Mg2TaSb3O12 (Cmm2)

Mg2TaSb3O12 was modelled from MgBi2O6 (P42/mnm) by replacing 75% of the Bi by Sb in an ordered pattern, then replacing Bi by Ta.

Structure relaxed by r2SCAN in our DFT code. Also run on that structure: the hybrid HSE06@PBE (GPAW). Relaxed separately: PBEsol (our DFT code).

Computing times, on virtual CPUs of a shared Intel Xeon (Granite Rapids) server
Method | k-points | One run
r2SCAN (our DFT code) | 4×4×2 | 1.7 min on 1 CPU
r2SCAN (VASP) | 4×4×2 | not given
PBEsol (our DFT code) | 4×4×2 | 49 s on 1 CPU
SCAN (VASP) | 4×4×2 | not given
HSE06@PBE (GPAW) | 3×3×1 | not given
One run is the wall time to compute the 18-atom cell from scratch, at fixed geometry with those k-points, plus any analysis of its bands, orbitals and charges, which differs between methods.

Orthorhombic, Cmm2 (No. 35), with a = 6.626 Å, b = 6.632 Å, c = 9.249 Å
O 4d (0.300, 0, 0.676), 4d (0.301, 0, 0.328), 4e (0, 0.199, 0.171), 4e (0, 0.202, 0.824), 4d (0.310, 0, 0.000), 4e (0, 0.188, 0.499)
Mg 2a (0, 0, 0.999), 2b (0, 1/2, 0.501)
Sb 2b (0, 1/2, 0.833), 2a (0, 0, 0.331), 2b (0, 1/2, 0.169)
Ta 2a (0, 0, 0.669)

Mg has 6 O at 2.05 to 2.10 Å; Ta has 6 O at 1.96 to 2.01 Å; Sb has 6 O at 1.97 to 2.00 Å.

At 0 K, PBEsol finds no imaginary vibration at the zone centre.

Band gap (eV): r2SCAN gives 2.71, HSE06@PBE gives 3.82, PBEsol gives 1.89
Formation energy (eV/atom): r2SCAN gives −2.242, PBEsol gives −2.082
Volume per atom (Å³): r2SCAN gives 11.29, PBEsol gives 11.38
Mean static permittivity: PBEsol gives 13.9
Bulk modulus (GPa): r2SCAN gives 188, PBEsol gives 175
Harmonic-mean electron mass (m_e): r2SCAN gives 0.455, PBEsol gives 0.398

In r2SCAN the gap is direct; the valence edge is mainly O p; the conduction edge is mainly Sb s, O p and O s.